Relaxed structures: CaTi2O4

In CaTi2O4, a fraction x of the Ca atoms was replaced by Mg. Every composition used one cell of 14 atoms with 2 of these sites, and the atoms and the lattice relaxed.

CaTi2O4 (Cmcm), relaxed in SOGGA11 (VASP):
{"group": "Cmcm", "cell": {"a": 3.075, "b": 9.81, "c": 10.183}, "sites": [["Ca", "4c", 0, 0.1173, 0.75], ["O", "4a", 0, 0, 0], ["O", "4c", 0, 0.4349, 0.75], ["O", "8f", 0, 0.2673, 0.1064], ["Ti", "8f", 0, 0.3746, 0.5639]]}

CaMgTi4O8 (Amm2), relaxed in SOGGA11 (VASP):
{"group": "Amm2", "cell": {"a": 10.124, "b": 2.978, "c": 9.711}, "sites": [["Ca", "2a", 0, 0, 0.8824], ["Mg", "2b", 0.5, 0, 0.1147], ["O", "2a", 0, 0, 0.5665], ["O", "2b", 0.5, 0, 0.4637], ["O", "4c", 0.1464, 0, 0.2684], ["O", "4c", 0.252, 0, 0.9969], ["O", "4c", 0.3691, 0, 0.7252], ["Ti", "4c", 0.1885, 0, 0.625], ["Ti", "4c", 0.3217, 0, 0.3708]]}

MgTi2O4 (Cmcm), relaxed in SOGGA11 (VASP):
{"group": "Cmcm", "cell": {"a": 2.895, "b": 9.594, "c": 10.013}, "sites": [["Mg", "4c", 0, 0.1146, 0.75], ["O", "4a", 0, 0, 0], ["O", "4c", 0, 0.4617, 0.75], ["O", "8f", 0, 0.2761, 0.1176], ["Ti", "8f", 0, 0.3707, 0.5685]]}

MgTi2O4 (Cmcm), relaxed in HISS (our DFT code) (doubtful: it relaxed to a cell whose proportions differ from the given one's by over 8%):
{"group": "Cmcm", "cell": {"a": 2.748, "b": 10.041, "c": 9.776}, "sites": [["Mg", "4c", 0, 0.1133, 0.75], ["O", "4a", 0, 0, 0], ["O", "4c", 0, 0.457, 0.75], ["O", "8f", 0, 0.2824, 0.1154], ["Ti", "8f", 0, 0.3669, 0.5742]]}
